Relaxed structures: Be2Hg2STe3

One point defect at a time was put into Be2Hg2STe3: S vacancy; S-on-Te antisite (next to 2 Be). The perfect cell has 32 atoms. Its lattice was held, and the atoms relaxed.

A neutral S vacancy in Be2Hg2STe3 (Pmm2), 32-atom cell, spin-polarized, relaxed in r2SCAN:
{"group": "Fmm2", "cell": {"a": 8.349, "b": 16.427, "c": 24.456}, "sites": [["Be", "8b", 0.25, 0.25, 0.0135], ["Be", "8c", 0, 0.116, 0.6313], ["Be", "8c", 0, 0.1739, 0.1177], ["Be", "8d", 0.2404, 0, 0.0147], ["Hg", "8b", 0.25, 0.25, 0.2426], ["Hg", "8c", 0, 0.1231, 0.3797], ["Hg", "8c", 0, 0.1284, 0.8796], ["Hg", "8d", 0.1671, 0, 0.208], ["S", "4a", 0, 0, 0.6711], ["S", "8c", 0, 0.233, 0.6714], ["Te", "4a", 0, 0, 0.4633], ["Te", "4a", 0, 0, 0.9576], ["Te", "8c", 0, 0.2482, 0.4589], ["Te", "16e", 0.2454, 0.1254, 0.0732], ["Te", "16e", 0.2497, 0.1109, 0.3038]]}

A neutral S vacancy in Be2Hg2STe3 (Pmm2), 32-atom cell, spin-polarized, relaxed in PBEsol:
{"group": "Fmm2", "cell": {"a": 8.282, "b": 16.297, "c": 24.162}, "sites": [["Be", "8b", 0.25, 0.25, 0.0134], ["Be", "8c", 0, 0.1167, 0.632], ["Be", "8c", 0, 0.1721, 0.1202], ["Be", "8d", 0.2412, 0, 0.0163], ["Hg", "8b", 0.25, 0.25, 0.2457], ["Hg", "8c", 0, 0.1215, 0.3794], ["Hg", "8c", 0, 0.1273, 0.8799], ["Hg", "8d", 0.1694, 0, 0.1953], ["S", "4a", 0, 0, 0.6719], ["S", "8c", 0, 0.233, 0.6738], ["Te", "4a", 0, 0, 0.4647], ["Te", "4a", 0, 0, 0.9593], ["Te", "8c", 0, 0.2475, 0.4583], ["Te", "16e", 0.2465, 0.1262, 0.0738], ["Te", "16e", 0.2492, 0.1047, 0.8037]]}

A neutral S-on-Te antisite (next to 2 Be) in Be2Hg2STe3 (Pmm2), 32-atom cell, relaxed in r2SCAN:
{"group": "Fmm2", "cell": {"a": 8.349, "b": 16.427, "c": 24.456}, "sites": [["Be", "8b", 0.25, 0.25, 0.0134], ["Be", "8c", 0, 0.1199, 0.6237], ["Be", "8c", 0, 0.1274, 0.1251], ["Be", "8d", 0.2209, 0, 0.0091], ["Hg", "8b", 0.25, 0.25, 0.229], ["Hg", "8c", 0, 0.1172, 0.8878], ["Hg", "8c", 0, 0.1237, 0.3803], ["Hg", "8d", 0.2448, 0, 0.2295], ["S", "4a", 0, 0, 0.1652], ["S", "4a", 0, 0, 0.6658], ["S", "4a", 0, 0, 0.9638], ["S", "8c", 0, 0.2492, 0.6653], ["Te", "4a", 0, 0, 0.4586], ["Te", "8c", 0, 0.249, 0.9586], ["Te", "16e", 0.2433, 0.1245, 0.8074], ["Te", "16e", 0.2473, 0.1238, 0.0684]]}

A neutral S-on-Te antisite (next to 2 Be) in Be2Hg2STe3 (Pmm2), 32-atom cell, relaxed in PBEsol:
{"group": "Fmm2", "cell": {"a": 8.282, "b": 16.297, "c": 24.162}, "sites": [["Be", "8b", 0.25, 0.25, 0.0134], ["Be", "8c", 0, 0.1212, 0.6242], ["Be", "8c", 0, 0.1266, 0.1254], ["Be", "8d", 0.2234, 0, 0.0089], ["Hg", "8b", 0.25, 0.25, 0.2288], ["Hg", "8c", 0, 0.1161, 0.8882], ["Hg", "8c", 0, 0.1242, 0.3801], ["Hg", "8d", 0.2463, 0, 0.2289], ["S", "4a", 0, 0, 0.1651], ["S", "4a", 0, 0, 0.6656], ["S", "4a", 0, 0, 0.9637], ["S", "8c", 0, 0.249, 0.6651], ["Te", "4a", 0, 0, 0.459], ["Te", "8c", 0, 0.2491, 0.9588], ["Te", "16e", 0.2426, 0.1244, 0.8074], ["Te", "16e", 0.2474, 0.1238, 0.0685]]}
